Relaxed structures: PtPdTe4

Films of PtPdTe4 with (001) faces were cut to different thicknesses. Each has the bulk's composition, and bare surfaces. The in-plane lattice was held at the bulk's, and all atoms relaxed.

The (001) surface of PtPdTe4 (P21/c), 6.6 Å film, relaxed in PBEsol (VASP):
12
Lattice="6.5865 0 0 0 6.5972 0 0 0 18.1157" pbc="T T F"
Te 2.367 1.079 6.517
Te 5.685 2.495 6.524
Pt 0.057 0.226 7.546
Pd 3.36 3.372 7.549
Te 0.847 4.265 7.972
Te 4.149 5.947 7.981
Te 0.856 0.92 10.134
Te 4.14 2.601 10.144
Pt 3.351 0.044 10.57
Pd 0.067 3.495 10.567
Te 2.392 4.372 11.592
Te 5.66 5.787 11.598

The (001) surface of PtPdTe4 (P21/c), 9.9 Å film, relaxed in PBEsol (VASP):
18
Lattice="6.5865 0 0 0 6.5972 0 0 0 21.4315" pbc="T T F"
Te 2.273 0.969 6.531
Te 5.618 2.5 6.559
Pt 6.504 0.182 7.507
Pd 3.236 3.314 7.488
Te 0.761 4.273 8.075
Te 4.054 5.893 8.093
Te 0.869 1.013 9.928
Te 4.147 2.585 9.93
Pt 3.293 0.162 10.716
Pd 0 3.46 10.716
Te 2.44 4.335 11.501
Te 5.718 5.908 11.503
Te 2.533 1.027 13.338
Te 5.825 2.648 13.356
Pt 0.083 0.141 13.924
Pd 3.35 3.606 13.944
Te 0.969 4.42 14.872
Te 4.313 5.952 14.9

The (001) surface of PtPdTe4 (P21/c), 13.3 Å film, relaxed in PBEsol (VASP):
24
Lattice="6.5865 0 0 0 6.5972 0 0 0 24.7474" pbc="T T F"
Te 2.287 1.071 6.535
Te 5.614 2.46 6.547
Pd 3.28 3.368 7.548
Pt 6.551 0.202 7.569
Te 0.782 4.282 8.058
Te 4.081 5.92 8.101
Te 0.929 0.985 9.955
Te 4.214 2.603 9.955
Pd 0.112 3.486 10.631
Pt 3.392 0.131 10.677
Te 2.498 4.333 11.605
Te 5.78 5.891 11.614
Te 2.487 1.083 13.133
Te 5.791 2.641 13.143
Pt 0.099 0.246 14.07
Pd 3.406 3.488 14.116
Te 0.921 4.371 14.793
Te 4.222 5.989 14.793
Te 0.788 1.054 16.646
Te 4.075 2.692 16.69
Pt 3.257 0.175 17.178
Pd 6.573 3.607 17.199
Te 2.321 4.515 18.201
Te 5.58 5.903 18.212
